Computed properties of Ru6HfGe4 (P-6m2)

This crystal was built from Ni6HfGe4 (P-6m2) by replacing Ni by Ru.

r2SCAN: meta-GGA DFT (our DFT code), gave the structure
HSE06: hybrid DFT (our DFT code), relaxed for itself
PBEsol: plane-wave DFT (our DFT code), relaxed for itself

Computing times, on virtual CPUs of a shared AMD EPYC server
Method | k-points | One run
r2SCAN (our DFT code) | 5×5×8 | 74 s on 1 CPU
PBEsol (our DFT code) | 5×5×8 | 39 s on 1 CPU
r2SCAN (our DFT code, second run) | 5×5×8 | 48 s on 1 CPU
HSE06 (our DFT code) | 5×5×8 | 97 s on 8 CPUs
One run is the wall time to compute the 11-atom cell from scratch, at fixed geometry with those k-points, plus any analysis of its bands, orbitals and charges, which differs between methods.

A machine-learned potential finds that this structure, once disturbed, distorts and gains at least 16 meV per atom. HSE06 tends to make a metal's bands too wide and its moments too large, so a GGA is often nearer to measurement. The density of states is a broadened average over interpolated bands, and can be 20% or more from the value at the Fermi level itself.

The crystal is hexagonal (P-6m2). Its primitive cell in POSCAR format:
Ru6HfGe4
1.0
7.0842 0 0
-3.5421 6.1351 0
0 0 3.801
Ru Ge Hf
6 4 1
Direct
0.5382 0.4618 0
0.9237 0.4618 0
0.5382 0.0763 0
0.1999 0.8001 0.5
0.6001 0.8001 0.5
0.1999 0.3999 0.5
0.3333 0.6667 0
0.8095 0.1905 0.5
0.3809 0.1905 0.5
0.8095 0.6191 0.5
0 0 0

At 0 K, PBEsol finds no imaginary vibration at the zone centre, though the machine-learned potential PET-OMat-S finds it unstable, with imaginary vibration in a supercell of 22 atoms (down to 46i cm⁻¹).

Property | r2SCAN | HSE06 | PBEsol
Formation energy (eV/atom) | −0.234 | −0.356 | −0.243
Volume per atom (Å³) | 15.02 | 14.83 | 14.83
Bulk modulus (GPa) | 225 | n/a | 230
Density of states within 0.4 eV of E_F (states/eV per atom) | 0.84 | 0.49 | 0.92
Shear modulus (GPa) | 80 | n/a | 78
Debye temperature from elasticity (K) | 368 | n/a | 365

It has no band gap in r2SCAN, and the states at the Fermi level are mainly Ru d. It has none in HSE06 either. VdW-DF2 in the program VASP disagrees on the formation energy, giving −0.039 eV/atom.